Computed properties of Cd3Be2S4Te (R3m)

This crystal was derived from Cd3Zn2S4Te (R3m; itself made from CdS by substitution) by replacing Zn by Be.

Our DFT code relaxed the cell in r2SCAN, with our DFT code's soft PAW datasets, plane waves to 500 eV, Gaussian smearing of 0.02 eV. A copy was also relaxed with the hybrid HSE06 (our DFT code) and PBEsol (our DFT code).

Computing times, on virtual CPUs of a shared Intel Xeon server
Method | k-points | One run
r2SCAN (our DFT code) | 7×7×7 | 7.7 min on 4 CPUs
PBEsol (our DFT code) | 7×7×7 | 4.8 min on 4 CPUs
mBJ (VASP) | 7×7×7 | not given
TM (VASP) | 7×7×7 | not given
HISS+SOC (our DFT code) | 4×4×4 | 7.6 min on 12 CPUs
HSE06 (our DFT code) | 4×4×4 | 2.7 min on 4 CPUs
One run is the wall time to compute the 10-atom cell from scratch, at fixed geometry with those k-points, plus any analysis of its bands, orbitals and charges, which differs between methods. Semilocal runs correct the energies, forces and stresses of HSE06 (our DFT code) for a coarse k-mesh, and a single run's time leaves them out.

Spin-orbit coupling is left out of the properties listed below, though the crystal holds Te. The formation energy's elemental references include the S8 molecule. The HSE06 k-mesh is coarse, which can put its gap about 0.1 eV off.

The crystal is trigonal (R3m). Its primitive cell in POSCAR format:
Cd3Be2S4Te
1.0
-3.976 0 0
1.988 -3.4433 0
1.988 1.1478 16.4778
S Be Cd Te
4 2 3 1
Direct
0.0883 0.0442 0.1325
0.8979 0.4489 0.3468
0.5055 0.2528 0.7583
0.2798 0.6399 0.9196
0.4215 0.2107 0.6322
0.1967 0.5983 0.795
0.9871 0.9935 0.9806
0.7967 0.3983 0.195
0.6069 0.8034 0.4103
0.7197 0.8598 0.5795

At 0 K, r2SCAN finds no imaginary vibration at the zone centre.

Band gap (eV): r2SCAN gives 1.45, HSE06 gives 1.91, PBEsol gives 1.06
Formation energy (eV/atom): r2SCAN gives −0.772, HSE06 gives −0.741, PBEsol gives −0.620
Volume per atom (Å³): r2SCAN gives 22.56, HSE06 gives 22.52, PBEsol gives 21.96
Harmonic-mean electron mass (m_e): r2SCAN gives 0.217, HSE06 gives 0.223
Harmonic-mean hole mass (m_e): r2SCAN gives 0.40, HSE06 gives 0.39
Highest TO phonon at Γ (cm⁻¹): r2SCAN gives 620, PBEsol gives 612

In r2SCAN the gap is direct; the valence edge is mainly Te p; the conduction edge is mainly Cd s and S s.